Relaxed structures: PtSSe

Biaxial strain was applied to PtSSe in the (100) plane. Positive strain is tensile. Indices refer to the conventional cell of the ordered crystal (C2/m). On the hexagonal axes of the simpler crystal in which S and Se aren't told apart, (100) is of the type {0001}. The atoms and the rest of the lattice relaxed, so that the only stress is the imposed one.

PtSSe (C2/m), relaxed in r2SCAN+D3(BJ) (our DFT code):
{"group": "C2/m", "cell": {"a": 11.481, "b": 3.601, "c": 6.245, "beta": 99.3}, "sites": [["Pt", "2a", 0, 0, 0], ["Pt", "2d", 0, 0.5, 0.5], ["S", "4i", 0.1039, 0.5, 0.8625], ["Se", "4i", 0.1227, 0, 0.3709]]}

PtSSe (C2/m), relaxed in rVV10 (our DFT code):
{"group": "C2/m", "cell": {"a": 11.464, "b": 3.672, "c": 6.374, "beta": 99.08}, "sites": [["Pt", "2a", 0, 0, 0], ["Pt", "2d", 0, 0.5, 0.5], ["S", "4i", 0.1053, 0.5, 0.8611], ["Se", "4i", 0.126, 0, 0.3703]]}

PtSSe (C2/m), relaxed in vdW-DF-cx (VASP):
{"group": "C2/m", "cell": {"a": 11.336, "b": 3.61, "c": 6.266, "beta": 99.47}, "sites": [["Pt", "2a", 0, 0, 0], ["Pt", "2d", 0, 0.5, 0.5], ["S", "4i", 0.1049, 0.5, 0.8625], ["Se", "4i", 0.1253, 0, 0.3717]]}

PtSSe (C2/m), relaxed in optPBE-vdW (VASP):
{"group": "C2/m", "cell": {"a": 11.798, "b": 3.659, "c": 6.347, "beta": 98.96}, "sites": [["Pt", "2a", 0, 0, 0], ["Pt", "2d", 0, 0.5, 0.5], ["S", "4i", 0.1018, 0.5, 0.8608], ["Se", "4i", 0.1215, 0, 0.3697]]}

PtSSe (C2/m), relaxed in r2SCAN+D3(BJ)-ATM+SOC (our DFT code):
{"group": "C2/m", "cell": {"a": 11.637, "b": 3.604, "c": 6.249, "beta": 99.16}, "sites": [["Pt", "2a", 0, 0, 0], ["Pt", "2d", 0, 0.5, 0.5], ["S", "4i", 0.1025, 0.5, 0.862], ["Se", "4i", 0.1212, 0, 0.3704]]}

PtSSe (C2/m), relaxed in HSE06+D3(BJ) (our DFT code):
{"group": "C2/m", "cell": {"a": 11.034, "b": 3.563, "c": 6.186, "beta": 99.65}, "sites": [["Pt", "2a", 0, 0, 0], ["Pt", "2d", 0, 0.5, 0.5], ["S", "4i", 0.1075, 0.5, 0.864], ["Se", "4i", 0.1267, 0, 0.3719]]}

PtSSe (C2/m), relaxed in rev-vdW-DF2 (CP2K):
{"group": "C2/m", "cell": {"a": 11.485, "b": 3.63, "c": 6.301, "beta": 98.85}, "sites": [["Pt", "2a", 0, 0, 0], ["Pt", "2d", 0, 0.5, 0.5], ["S", "4i", 0.1045, 0.5, 0.8606], ["Se", "4i", 0.1252, 0, 0.3695]]}

PtSSe (C2/m), -1.2% biaxial strain in the (100) plane, relaxed in r2SCAN+D3(BJ) (our DFT code):
{"group": "C2/m", "cell": {"a": 11.598, "b": 3.558, "c": 6.171, "beta": 99.17}, "sites": [["Pt", "2a", 0, 0, 0], ["Pt", "2d", 0, 0.5, 0.5], ["S", "4i", 0.1048, 0.5, 0.8631], ["Se", "4i", 0.1236, 0, 0.3712]]}

PtSSe (C2/m), -1.2% biaxial strain in the (100) plane, relaxed in rVV10 (our DFT code):
{"group": "C2/m", "cell": {"a": 11.585, "b": 3.628, "c": 6.297, "beta": 98.92}, "sites": [["Pt", "2a", 0, 0, 0], ["Pt", "2d", 0, 0.5, 0.5], ["S", "4i", 0.1062, 0.5, 0.8616], ["Se", "4i", 0.1268, 0, 0.3705]]}

PtSSe (C2/m), -1.2% biaxial strain in the (100) plane, relaxed in vdW-DF-cx (VASP):
{"group": "C2/m", "cell": {"a": 11.453, "b": 3.566, "c": 6.191, "beta": 99.3}, "sites": [["Pt", "2a", 0, 0, 0], ["Pt", "2d", 0, 0.5, 0.5], ["S", "4i", 0.1059, 0.5, 0.8632], ["Se", "4i", 0.1262, 0, 0.3719]]}

PtSSe (C2/m), -1.2% biaxial strain in the (100) plane, relaxed in optPBE-vdW (VASP):
{"group": "C2/m", "cell": {"a": 11.925, "b": 3.615, "c": 6.271, "beta": 98.8}, "sites": [["Pt", "2a", 0, 0, 0], ["Pt", "2d", 0, 0.5, 0.5], ["S", "4i", 0.1026, 0.5, 0.8614], ["Se", "4i", 0.1222, 0, 0.3699]]}

PtSSe (C2/m), -1.2% biaxial strain in the (100) plane, relaxed in r2SCAN+D3(BJ)-ATM+SOC (our DFT code):
{"group": "C2/m", "cell": {"a": 11.764, "b": 3.56, "c": 6.174, "beta": 99.03}, "sites": [["Pt", "2a", 0, 0, 0], ["Pt", "2d", 0, 0.5, 0.5], ["S", "4i", 0.1034, 0.5, 0.8626], ["Se", "4i", 0.1219, 0, 0.3708]]}

PtSSe (C2/m), -1.2% biaxial strain in the (100) plane, relaxed in HSE06+D3(BJ) (our DFT code):
{"group": "C2/m", "cell": {"a": 11.141, "b": 3.52, "c": 6.111, "beta": 99.44}, "sites": [["Pt", "2a", 0, 0, 0], ["Pt", "2d", 0, 0.5, 0.5], ["S", "4i", 0.1086, 0.5, 0.8645], ["Se", "4i", 0.1277, 0, 0.372]]}

PtSSe (C2/m), -1.2% biaxial strain in the (100) plane, relaxed in rev-vdW-DF2 (CP2K):
{"group": "C2/m", "cell": {"a": 11.607, "b": 3.586, "c": 6.226, "beta": 98.68}, "sites": [["Pt", "2a", 0, 0, 0], ["Pt", "2d", 0, 0.5, 0.5], ["S", "4i", 0.1054, 0.5, 0.861], ["Se", "4i", 0.126, 0, 0.3696]]}

PtSSe (C2/m), +1.2% biaxial strain in the (100) plane, relaxed in r2SCAN+D3(BJ) (our DFT code):
{"group": "C2/m", "cell": {"a": 11.367, "b": 3.644, "c": 6.321, "beta": 99.46}, "sites": [["Pt", "2a", 0, 0, 0], ["Pt", "2d", 0, 0.5, 0.5], ["S", "4i", 0.1029, 0.5, 0.8619], ["Se", "4i", 0.1219, 0, 0.3707]]}

PtSSe (C2/m), +1.2% biaxial strain in the (100) plane, relaxed in rVV10 (our DFT code):
{"group": "C2/m", "cell": {"a": 11.348, "b": 3.716, "c": 6.45, "beta": 99.25}, "sites": [["Pt", "2a", 0, 0, 0], ["Pt", "2d", 0, 0.5, 0.5], ["S", "4i", 0.1044, 0.5, 0.8606], ["Se", "4i", 0.1252, 0, 0.3701]]}

PtSSe (C2/m), +1.2% biaxial strain in the (100) plane, relaxed in vdW-DF-cx (VASP):
{"group": "C2/m", "cell": {"a": 11.222, "b": 3.653, "c": 6.341, "beta": 99.59}, "sites": [["Pt", "2a", 0, 0, 0], ["Pt", "2d", 0, 0.5, 0.5], ["S", "4i", 0.1038, 0.5, 0.8618], ["Se", "4i", 0.1243, 0, 0.3713]]}

PtSSe (C2/m), +1.2% biaxial strain in the (100) plane, relaxed in optPBE-vdW (VASP):
{"group": "C2/m", "cell": {"a": 11.677, "b": 3.702, "c": 6.423, "beta": 99.15}, "sites": [["Pt", "2a", 0, 0, 0], ["Pt", "2d", 0, 0.5, 0.5], ["S", "4i", 0.1009, 0.5, 0.8604], ["Se", "4i", 0.1208, 0, 0.3697]]}

PtSSe (C2/m), +1.2% biaxial strain in the (100) plane, relaxed in r2SCAN+D3(BJ)-ATM+SOC (our DFT code):
{"group": "C2/m", "cell": {"a": 11.519, "b": 3.647, "c": 6.324, "beta": 99.35}, "sites": [["Pt", "2a", 0, 0, 0], ["Pt", "2d", 0, 0.5, 0.5], ["S", "4i", 0.1016, 0.5, 0.8615], ["Se", "4i", 0.1204, 0, 0.3703]]}

PtSSe (C2/m), +1.2% biaxial strain in the (100) plane, relaxed in HSE06+D3(BJ) (our DFT code):
{"group": "C2/m", "cell": {"a": 10.93, "b": 3.606, "c": 6.26, "beta": 99.75}, "sites": [["Pt", "2a", 0, 0, 0], ["Pt", "2d", 0, 0.5, 0.5], ["S", "4i", 0.1063, 0.5, 0.8631], ["Se", "4i", 0.1257, 0, 0.3714]]}

PtSSe (C2/m), +1.2% biaxial strain in the (100) plane, relaxed in rev-vdW-DF2 (CP2K):
{"group": "C2/m", "cell": {"a": 11.368, "b": 3.673, "c": 6.377, "beta": 99.04}, "sites": [["Pt", "2a", 0, 0, 0], ["Pt", "2d", 0, 0.5, 0.5], ["S", "4i", 0.1037, 0.5, 0.8601], ["Se", "4i", 0.1245, 0, 0.3694]]}

PtSSe (C2/m), +2.4% biaxial strain in the (100) plane, relaxed in r2SCAN+D3(BJ) (our DFT code):
{"group": "C2/m", "cell": {"a": 11.255, "b": 3.687, "c": 6.395, "beta": 99.63}, "sites": [["Pt", "2a", 0, 0, 0], ["Pt", "2d", 0, 0.5, 0.5], ["S", "4i", 0.1019, 0.5, 0.8614], ["Se", "4i", 0.1211, 0, 0.3705]]}

PtSSe (C2/m), +2.4% biaxial strain in the (100) plane, relaxed in rVV10 (our DFT code):
{"group": "C2/m", "cell": {"a": 11.234, "b": 3.76, "c": 6.527, "beta": 99.44}, "sites": [["Pt", "2a", 0, 0, 0], ["Pt", "2d", 0, 0.5, 0.5], ["S", "4i", 0.1035, 0.5, 0.8601], ["Se", "4i", 0.1245, 0, 0.3701]]}

PtSSe (C2/m), +2.4% biaxial strain in the (100) plane, relaxed in vdW-DF-cx (VASP):
{"group": "C2/m", "cell": {"a": 11.111, "b": 3.696, "c": 6.416, "beta": 99.72}, "sites": [["Pt", "2a", 0, 0, 0], ["Pt", "2d", 0, 0.5, 0.5], ["S", "4i", 0.1026, 0.5, 0.8611], ["Se", "4i", 0.1234, 0, 0.371]]}

PtSSe (C2/m), +2.4% biaxial strain in the (100) plane, relaxed in optPBE-vdW (VASP):
{"group": "C2/m", "cell": {"a": 11.559, "b": 3.746, "c": 6.499, "beta": 99.35}, "sites": [["Pt", "2a", 0, 0, 0], ["Pt", "2d", 0, 0.5, 0.5], ["S", "4i", 0.1, 0.5, 0.86], ["Se", "4i", 0.12, 0, 0.3696]]}

PtSSe (C2/m), +2.4% biaxial strain in the (100) plane, relaxed in r2SCAN+D3(BJ)-ATM+SOC (our DFT code):
{"group": "C2/m", "cell": {"a": 11.402, "b": 3.69, "c": 6.399, "beta": 99.52}, "sites": [["Pt", "2a", 0, 0, 0], ["Pt", "2d", 0, 0.5, 0.5], ["S", "4i", 0.1007, 0.5, 0.861], ["Se", "4i", 0.1197, 0, 0.3701]]}

PtSSe (C2/m), +2.4% biaxial strain in the (100) plane, relaxed in HSE06+D3(BJ) (our DFT code):
{"group": "C2/m", "cell": {"a": 10.831, "b": 3.648, "c": 6.334, "beta": 99.91}, "sites": [["Pt", "2a", 0, 0, 0], ["Pt", "2d", 0, 0.5, 0.5], ["S", "4i", 0.1052, 0.5, 0.8626], ["Se", "4i", 0.1247, 0, 0.3711]]}

PtSSe (C2/m), +2.4% biaxial strain in the (100) plane, relaxed in rev-vdW-DF2 (CP2K):
{"group": "C2/m", "cell": {"a": 11.253, "b": 3.717, "c": 6.452, "beta": 99.22}, "sites": [["Pt", "2a", 0, 0, 0], ["Pt", "2d", 0, 0.5, 0.5], ["S", "4i", 0.1028, 0.5, 0.8596], ["Se", "4i", 0.1238, 0, 0.3693]]}

PtSSe (C2/m), +2.4% biaxial strain in the (100) plane, other dimensions held, relaxed in r2SCAN+D3(BJ) (our DFT code):
{"group": "C2/m", "cell": {"a": 11.487, "b": 3.687, "c": 6.396, "beta": 99.54}, "sites": [["Pt", "2a", 0, 0, 0], ["Pt", "2d", 0, 0.5, 0.5], ["S", "4i", 0.1, 0.5, 0.861], ["Se", "4i", 0.119, 0, 0.3703]]}

PtSSe (C2/m), +2.4% biaxial strain in the (100) plane, other dimensions held, relaxed in rVV10 (our DFT code):
{"group": "C2/m", "cell": {"a": 11.471, "b": 3.76, "c": 6.527, "beta": 99.29}, "sites": [["Pt", "2a", 0, 0, 0], ["Pt", "2d", 0, 0.5, 0.5], ["S", "4i", 0.1015, 0.5, 0.8596], ["Se", "4i", 0.1223, 0, 0.3698]]}

PtSSe (C2/m), +2.4% biaxial strain in the (100) plane, other dimensions held, relaxed in vdW-DF-cx (VASP):
{"group": "C2/m", "cell": {"a": 11.342, "b": 3.696, "c": 6.416, "beta": 99.66}, "sites": [["Pt", "2a", 0, 0, 0], ["Pt", "2d", 0, 0.5, 0.5], ["S", "4i", 0.1007, 0.5, 0.8609], ["Se", "4i", 0.1211, 0, 0.3709]]}

PtSSe (C2/m), +2.4% biaxial strain in the (100) plane, other dimensions held, relaxed in optPBE-vdW (VASP):
{"group": "C2/m", "cell": {"a": 11.803, "b": 3.746, "c": 6.499, "beta": 99.17}, "sites": [["Pt", "2a", 0, 0, 0], ["Pt", "2d", 0, 0.5, 0.5], ["S", "4i", 0.098, 0.5, 0.8594], ["Se", "4i", 0.1177, 0, 0.369]]}

PtSSe (C2/m), +2.4% biaxial strain in the (100) plane, other dimensions held, relaxed in r2SCAN+D3(BJ)-ATM+SOC (our DFT code):
{"group": "C2/m", "cell": {"a": 11.646, "b": 3.69, "c": 6.399, "beta": 99.4}, "sites": [["Pt", "2a", 0, 0, 0], ["Pt", "2d", 0, 0.5, 0.5], ["S", "4i", 0.0987, 0.5, 0.8606], ["Se", "4i", 0.1174, 0, 0.3698]]}

PtSSe (C2/m), +2.4% biaxial strain in the (100) plane, other dimensions held, relaxed in HSE06+D3(BJ) (our DFT code):
{"group": "C2/m", "cell": {"a": 11.041, "b": 3.648, "c": 6.334, "beta": 99.83}, "sites": [["Pt", "2a", 0, 0, 0], ["Pt", "2d", 0, 0.5, 0.5], ["S", "4i", 0.1035, 0.5, 0.8623], ["Se", "4i", 0.1228, 0, 0.371]]}

PtSSe (C2/m), +2.4% biaxial strain in the (100) plane, other dimensions held, relaxed in rev-vdW-DF2 (CP2K):
{"group": "C2/m", "cell": {"a": 11.493, "b": 3.717, "c": 6.452, "beta": 99.07}, "sites": [["Pt", "2a", 0, 0, 0], ["Pt", "2d", 0, 0.5, 0.5], ["S", "4i", 0.1007, 0.5, 0.8591], ["Se", "4i", 0.1215, 0, 0.369]]}
